Crystal record: GeSiP2 (Cm)

The starting structure is that of GeP (C2/m), with half of the Ge replaced by Si in one ordered arrangement.

How was it computed?
We optimised the atoms and lattice with plane-wave PBE+D3(BJ) in our DFT code, keeping the symmetry. We then ran the hybrid HSE06@PBE (GPAW) on the result. For comparison we relaxed it with the machine-learned potential MACE-MPA-0+D3(BJ).

Computing times, on virtual CPUs of a shared Intel Xeon (Granite Rapids) server
Method | k-points | One run
PBE+D3(BJ) (our DFT code) | 8×8×3 | 2.1 min on 2 CPUs
r2SCAN+D3(BJ)-ATM (our DFT code) | 8×8×3 | 86 s on 2 CPUs
HSE06@PBE (GPAW) | 5×5×2 | not given
MACE-MPA-0+D3(BJ) | n/a | under 1 s on 1 CPU
One run is the wall time to compute the 12-atom cell from scratch, at fixed geometry with those k-points, plus any analysis of its bands, orbitals and charges, which differs between methods.

The HSE06@PBE k-mesh misses a band edge, which was reached by a step of 0.36 eV along the PBE+D3(BJ) bands. The formation energy's elemental references include orthorhombic P.

Where are the atoms?
data_GeSiP2
_symmetry_space_group_name_H-M 'Cm'
_symmetry_Int_Tables_number 8
_cell_length_a 14.754
_cell_length_b 3.589
_cell_length_c 8.97
_cell_angle_alpha 90
_cell_angle_beta 100.55
_cell_angle_gamma 90
loop_
_atom_site_label
_atom_site_fract_x
_atom_site_fract_y
_atom_site_fract_z
Si1 0.3708 0 0.0715
Si2 0.7488 0 0.7881
Si3 0.9318 0 0.4014
P1 0.0296 0 0.8313
P2 0.9614 0 0.1586
P3 0.3463 0 0.8156
P4 0.647 0 0.196
P5 0.6688 0 0.5473
P6 0.3471 0 0.4575
Ge1 0.6253 0 0.9286
Ge2 0.2506 0 0.2169
Ge3 0.0724 0 0.5872

What does the calculation predict?
Property | PBE+D3(BJ) | HSE06@PBE | MACE-MPA-0+D3(BJ)
Band gap (eV) | 0.35 | 0.81 | n/a
Formation energy (eV/atom) | −0.074 | n/a | −0.075
Volume per atom (Å³) | 19.46 | n/a | 20.03
Bulk modulus (GPa) | 40 | n/a | 44

In PBE+D3(BJ) the gap is nearly direct. r2SCAN+D3(BJ)-ATM in our DFT code disagrees on the band gap, giving 1.11 eV.

What is known of its stability?
At 0 K, PBE+D3(BJ) finds no imaginary vibration at the zone centre.